Relaxed structures: BaCd2P2

Biaxial strain was applied to BaCd2P2 in the (0001) plane. Positive strain is tensile. Indices refer to the conventional cell of the ordered crystal (P-3m1). The atoms and the rest of the lattice relaxed, so that the only stress is the imposed one.

BaCd2P2 (P-3m1), relaxed in PBE+D3(BJ) (CP2K):
{"group": "P-3m1", "cell": {"a": 4.418, "c": 7.527}, "sites": [["Ba", "1a", 0, 0, 0], ["Cd", "2d", "1/3", "2/3", 0.3699], ["P", "2d", "1/3", "2/3", 0.7351]]}

BaCd2P2 (P-3m1), -0.8% biaxial strain in the (0001) plane, relaxed in PBE (VASP):
{"group": "P-3m1", "cell": {"a": 4.415, "c": 7.64}, "sites": [["Ba", "1a", 0, 0, 0], ["Cd", "2d", "1/3", "2/3", 0.3692], ["P", "2d", "1/3", "2/3", 0.735]]}

BaCd2P2 (P-3m1), -0.8% biaxial strain in the (0001) plane, relaxed in PBE+D3(BJ) (CP2K):
{"group": "P-3m1", "cell": {"a": 4.385, "c": 7.563}, "sites": [["Ba", "1a", 0, 0, 0], ["Cd", "2d", "1/3", "2/3", 0.3706], ["P", "2d", "1/3", "2/3", 0.735]]}

BaCd2P2 (P-3m1), -1.6% biaxial strain in the (0001) plane, relaxed in PBE (VASP):
{"group": "P-3m1", "cell": {"a": 4.38, "c": 7.68}, "sites": [["Ba", "1a", 0, 0, 0], ["Cd", "2d", "1/3", "2/3", 0.3698], ["P", "2d", "1/3", "2/3", 0.7349]]}

BaCd2P2 (P-3m1), -1.6% biaxial strain in the (0001) plane, relaxed in PBE+D3(BJ) (CP2K):
{"group": "P-3m1", "cell": {"a": 4.35, "c": 7.602}, "sites": [["Ba", "1a", 0, 0, 0], ["Cd", "2d", "1/3", "2/3", 0.3714], ["P", "2d", "1/3", "2/3", 0.735]]}

BaCd2P2 (P-3m1), -2.4% biaxial strain in the (0001) plane, relaxed in PBE (VASP):
{"group": "P-3m1", "cell": {"a": 4.344, "c": 7.72}, "sites": [["Ba", "1a", 0, 0, 0], ["Cd", "2d", "1/3", "2/3", 0.3704], ["P", "2d", "1/3", "2/3", 0.735]]}

BaCd2P2 (P-3m1), -2.4% biaxial strain in the (0001) plane, relaxed in PBE+D3(BJ) (CP2K):
{"group": "P-3m1", "cell": {"a": 4.314, "c": 7.642}, "sites": [["Ba", "1a", 0, 0, 0], ["Cd", "2d", "1/3", "2/3", 0.3722], ["P", "2d", "1/3", "2/3", 0.735]]}

BaCd2P2 (P-3m1), -2.4% biaxial strain in the (0001) plane, other dimensions held, relaxed in PBE (VASP):
{"group": "P-3m1", "cell": {"a": 4.344, "c": 7.6}, "sites": [["Ba", "1a", 0, 0, 0], ["Cd", "2d", "1/3", "2/3", 0.3698], ["P", "2d", "1/3", "2/3", 0.7361]]}

BaCd2P2 (P-3m1), -2.4% biaxial strain in the (0001) plane, other dimensions held, relaxed in PBE+D3(BJ) (CP2K):
{"group": "P-3m1", "cell": {"a": 4.314, "c": 7.524}, "sites": [["Ba", "1a", 0, 0, 0], ["Cd", "2d", "1/3", "2/3", 0.3713], ["P", "2d", "1/3", "2/3", 0.7362]]}
